Relaxed structures: Lu2S3

In Lu2S3, every S atom was replaced by Se or Te. Each began in the structure of Lu2S3, and the atoms and the lattice relaxed within its symmetry.

Lu2S3 (R-3m), unstable to distortion according to a learned potential, relaxed in r2SCAN+D3(BJ) (VASP):
{"group": "R-3m", "cell": {"a": 3.88, "c": 28.778}, "sites": [["Lu", "6c", 0, 0, 0.2723], ["S", "3a", 0, 0, 0], ["S", "6c", 0, 0, 0.4373]]}

Lu2Se3 (R-3m), unstable to distortion according to a learned potential, relaxed in r2SCAN+D3(BJ) (VASP):
{"group": "R-3m", "cell": {"a": 4.017, "c": 30.363}, "sites": [["Lu", "6c", 0, 0, 0.2727], ["Se", "3a", 0, 0, 0], ["Se", "6c", 0, 0, 0.4386]]}

Lu2Se3 (R-3m), unstable to distortion according to a learned potential, relaxed in rev-vdW-DF2 (VASP):
{"group": "R-3m", "cell": {"a": 4.011, "c": 30.362}, "sites": [["Lu", "6c", 0, 0, 0.2727], ["Se", "3a", 0, 0, 0], ["Se", "6c", 0, 0, 0.4394]]}

Lu2Te3 (R-3m), unstable to distortion according to a learned potential, relaxed in r2SCAN+D3(BJ) (VASP):
{"group": "R-3m", "cell": {"a": 4.27, "c": 33.175}, "sites": [["Lu", "6c", 0, 0, 0.2737], ["Te", "3a", 0, 0, 0], ["Te", "6c", 0, 0, 0.4398]]}

Lu2Te3 (R-3m), unstable to distortion according to a learned potential, relaxed in rev-vdW-DF2 (VASP):
{"group": "R-3m", "cell": {"a": 4.259, "c": 33.123}, "sites": [["Lu", "6c", 0, 0, 0.2737], ["Te", "3a", 0, 0, 0], ["Te", "6c", 0, 0, 0.4405]]}

Lu2Se3 (R-3m), held on the lattice of Lu2S3, relaxed in r2SCAN+D3(BJ) (VASP):
{"group": "R-3m", "cell": {"a": 3.879, "c": 28.794}, "sites": [["Lu", "6c", 0, 0, 0.2707], ["Se", "3a", 0, 0, 0], ["Se", "6c", 0, 0, 0.4446]]}

Lu2Se3 (R-3m), held on the lattice of Lu2S3, relaxed in rev-vdW-DF2 (VASP):
{"group": "R-3m", "cell": {"a": 3.873, "c": 28.689}, "sites": [["Lu", "6c", 0, 0, 0.2707], ["Se", "3a", 0, 0, 0], ["Se", "6c", 0, 0, 0.4455]]}
